Relaxed structures: MnNi2Al

Films of MnNi2Al with (110) faces were cut to different thicknesses. Each has the bulk's composition, and bare surfaces. The in-plane lattice was held at the bulk's, and all atoms relaxed.

The (110) surface of MnNi2Al (Fm-3m), 4.0 Å film, spin-polarized, relaxed in PBEsol (Quantum ESPRESSO):
8
Lattice="5.7156 0 0 0 4.0415 0 0 0 15.0196" pbc="T T F"
Mn 0 2.021 6.377
Al 2.858 2.021 6.424
Ni 1.502 0 6.654
Ni 4.213 0 6.654
Ni 1.356 2.021 8.366
Ni 4.36 2.021 8.366
Al 0 0 8.595
Mn 2.858 0 8.642

The (110) surface of MnNi2Al (Fm-3m), 6.1 Å film, spin-polarized, relaxed in PBEsol (Quantum ESPRESSO):
12
Lattice="5.7156 0 0 0 4.0415 0 0 0 17.0392" pbc="T T F"
Mn 0 2.021 6.45
Al 2.858 2.021 6.453
Ni 1.456 0 6.609
Ni 4.26 0 6.609
Al 0 0 8.52
Mn 2.858 0 8.52
Ni 1.428 2.021 8.52
Ni 4.288 2.021 8.52
Ni 1.456 0 10.43
Ni 4.26 0 10.43
Mn 0 2.021 10.59
Al 2.858 2.021 10.586

The (110) surface of MnNi2Al (Fm-3m), 8.1 Å film, spin-polarized, relaxed in PBEsol (Quantum ESPRESSO):
16
Lattice="5.7156 0 0 0 4.0415 0 0 0 19.0588" pbc="T T F"
Mn 0 2.021 6.437
Al 2.858 2.021 6.438
Ni 1.462 0 6.63
Ni 4.253 0 6.63
Al 0 0 8.544
Mn 2.858 0 8.543
Ni 1.426 2.021 8.503
Ni 4.289 2.021 8.503
Mn 0 2.021 10.516
Al 2.858 2.021 10.515
Ni 1.431 0 10.556
Ni 4.284 0 10.556
Ni 1.395 2.021 12.429
Ni 4.32 2.021 12.429
Al 0 0 12.621
Mn 2.858 0 12.622
